Relaxed structures: CdHgSe2

In CdHgSe2, every Se atom was replaced by S or Te. Each began in the structure of CdHgSe2, and the atoms and the lattice relaxed within its symmetry.

CdHgSe2 (Pmn21), relaxed in r2SCAN (our DFT code):
{"group": "Pmn2_1", "cell": {"a": 4.36, "b": 8.705, "c": 6.153}, "sites": [["Cd", "2a", 0, 0.625, 0.0004], ["Hg", "2a", 0, 0.127, 0.9995], ["Se", "2a", 0, 0.3775, 0.7467], ["Se", "2a", 0, 0.8743, 0.7515]]}

CdHgSe2 (Pmn21), relaxed in r2SCAN+D3(BJ) (VASP):
{"group": "Pmn2_1", "cell": {"a": 4.343, "b": 8.669, "c": 6.128}, "sites": [["Cd", "2a", 0, 0.6251, 0.0004], ["Hg", "2a", 0, 0.1273, 0.9995], ["Se", "2a", 0, 0.3777, 0.7466], ["Se", "2a", 0, 0.8744, 0.7516]]}

CdHgS2 (Pmn21), relaxed in r2SCAN (our DFT code):
{"group": "Pmn2_1", "cell": {"a": 4.179, "b": 8.34, "c": 5.9}, "sites": [["Cd", "2a", 0, 0.625, 0.0009], ["Hg", "2a", 0, 0.1269, 0.9988], ["S", "2a", 0, 0.3778, 0.7467], ["S", "2a", 0, 0.8739, 0.7516]]}

CdHgS2 (Pmn21), relaxed in PBEsol (our DFT code):
{"group": "Pmn2_1", "cell": {"a": 4.142, "b": 8.267, "c": 5.846}, "sites": [["Cd", "2a", 0, 0.6248, 0.0003], ["Hg", "2a", 0, 0.1272, 0.9996], ["S", "2a", 0, 0.3775, 0.7465], ["S", "2a", 0, 0.8742, 0.7518]]}

CdHgS2 (Pmn21), relaxed in r2SCAN+D3(BJ) (VASP):
{"group": "Pmn2_1", "cell": {"a": 4.164, "b": 8.31, "c": 5.878}, "sites": [["Cd", "2a", 0, 0.6251, 0.0009], ["Hg", "2a", 0, 0.1271, 0.9989], ["S", "2a", 0, 0.3779, 0.7467], ["S", "2a", 0, 0.874, 0.7516]]}

CdHgTe2 (Pmn21), relaxed in r2SCAN (our DFT code):
{"group": "Pmn2_1", "cell": {"a": 4.648, "b": 9.285, "c": 6.557}, "sites": [["Cd", "2a", 0, 0.6248, 0.9999], ["Hg", "2a", 0, 0.1251, 0.9998], ["Te", "2a", 0, 0.3757, 0.7484], ["Te", "2a", 0, 0.8747, 0.75]]}

CdHgTe2 (Pmn21), relaxed in PBEsol (our DFT code):
{"group": "Pmn2_1", "cell": {"a": 4.602, "b": 9.2, "c": 6.49}, "sites": [["Cd", "2a", 0, 0.6247, 0.9995], ["Hg", "2a", 0, 0.1253, 0], ["Te", "2a", 0, 0.3755, 0.7483], ["Te", "2a", 0, 0.8748, 0.7504]]}

CdHgTe2 (Pmn21), relaxed in r2SCAN+D3(BJ) (VASP):
{"group": "Pmn2_1", "cell": {"a": 4.622, "b": 9.233, "c": 6.52}, "sites": [["Cd", "2a", 0, 0.6249, 0.9999], ["Hg", "2a", 0, 0.1252, 0.9998], ["Te", "2a", 0, 0.3757, 0.7483], ["Te", "2a", 0, 0.8747, 0.7501]]}

CdHgS2 (Pmn21), held on the lattice of CdHgSe2, relaxed in r2SCAN (our DFT code):
{"group": "Pmn2_1", "cell": {"a": 4.36, "b": 8.705, "c": 6.153}, "sites": [["Cd", "2a", 0, 0.6243, 0.0008], ["Hg", "2a", 0, 0.126, 0.9988], ["S", "2a", 0, 0.3775, 0.7468], ["S", "2a", 0, 0.8733, 0.7517]]}

CdHgS2 (Pmn21), held on the lattice of CdHgSe2, relaxed in PBEsol (our DFT code):
{"group": "Pmn2_1", "cell": {"a": 4.323, "b": 8.636, "c": 6.105}, "sites": [["Cd", "2a", 0, 0.6243, 0.0002], ["Hg", "2a", 0, 0.1262, 0.9994], ["S", "2a", 0, 0.3769, 0.747], ["S", "2a", 0, 0.8738, 0.7515]]}

CdHgS2 (Pmn21), held on the lattice of CdHgSe2, relaxed in r2SCAN+D3(BJ) (VASP):
{"group": "Pmn2_1", "cell": {"a": 4.343, "b": 8.669, "c": 6.128}, "sites": [["Cd", "2a", 0, 0.6244, 0.0008], ["Hg", "2a", 0, 0.1261, 0.9988], ["S", "2a", 0, 0.3775, 0.7468], ["S", "2a", 0, 0.8734, 0.7517]]}
